Relaxed structures: CoPd

Films of CoPd with (110) faces were cut to different thicknesses. Each has the bulk's composition, and bare surfaces. Indices refer to the conventional cell of the ordered crystal (Pmmm). On the cubic axes of the simpler crystal in which Co and Pd aren't told apart, (110) is of the type {111}. The in-plane lattice was held at the bulk's, and all atoms relaxed.

CoPd (Pmmm), spin-polarized, relaxed in PBEsol:
{"group": "Pmmm", "cell": {"a": 2.645, "b": 3.54, "c": 8.138}, "sites": [["Co", "1h", 0.5, 0.5, 0.5], ["Co", "2q", 0, 0, 0.3579], ["Pd", "1a", 0, 0, 0], ["Pd", "2t", 0.5, 0.5, 0.1902]]}

The (110) surface of CoPd (Pmmm), 4.2 Å film, spin-polarized, relaxed in PBEsol:
12
Lattice="8.1385 0 0 0 4.4184 0 0 0 15.1188" pbc="T T F"
Pd 1.531 0.631 6.445
Pd 6.608 0.631 6.445
Pd 0 2.852 6.488
Co 4.069 0.608 6.585
Co 2.883 2.818 6.638
Co 5.255 2.818 6.638
Co 2.883 1.27 8.481
Co 5.255 1.27 8.481
Co 4.069 3.48 8.534
Pd 0 1.236 8.631
Pd 1.531 3.458 8.674
Pd 6.608 3.458 8.674

The (110) surface of CoPd (Pmmm), 6.4 Å film, spin-polarized, relaxed in PBEsol:
18
Lattice="8.1385 0 0 0 4.4184 0 0 0 17.2376" pbc="T T F"
Pd 1.547 0.589 6.443
Pd 6.591 0.589 6.443
Pd 0 2.8 6.397
Co 4.069 0.576 6.671
Co 2.895 2.758 6.65
Co 5.244 2.758 6.65
Pd 0 1.253 8.619
Co 2.86 1.253 8.619
Co 5.279 1.253 8.619
Pd 1.483 3.462 8.619
Co 4.069 3.462 8.619
Pd 6.656 3.462 8.619
Co 4.069 1.93 10.567
Co 2.895 4.167 10.587
Co 5.244 4.167 10.587
Pd 1.547 1.916 10.794
Pd 6.591 1.916 10.794
Pd 0 4.124 10.84

The (110) surface of CoPd (Pmmm), 8.5 Å film, spin-polarized, relaxed in PBEsol:
24
Lattice="8.1385 0 0 0 4.4184 0 0 0 19.3564" pbc="T T F"
Pd 1.558 0.581 6.427
Pd 6.58 0.581 6.427
Pd 0 2.802 6.394
Co 4.069 0.543 6.682
Co 2.908 2.742 6.669
Co 5.231 2.742 6.669
Pd 0 1.237 8.563
Co 2.881 1.243 8.603
Co 5.258 1.243 8.603
Pd 1.506 3.459 8.62
Pd 6.633 3.459 8.62
Co 4.069 3.433 8.666
Pd 1.506 1.882 10.737
Co 4.069 1.909 10.69
Pd 6.633 1.882 10.737
Pd 0 4.104 10.793
Co 2.881 4.098 10.754
Co 5.258 4.098 10.754
Co 4.069 0.38 12.674
Co 2.908 2.599 12.687
Co 5.231 2.599 12.687
Pd 1.558 0.342 12.929
Pd 6.58 0.342 12.929
Pd 0 2.539 12.962
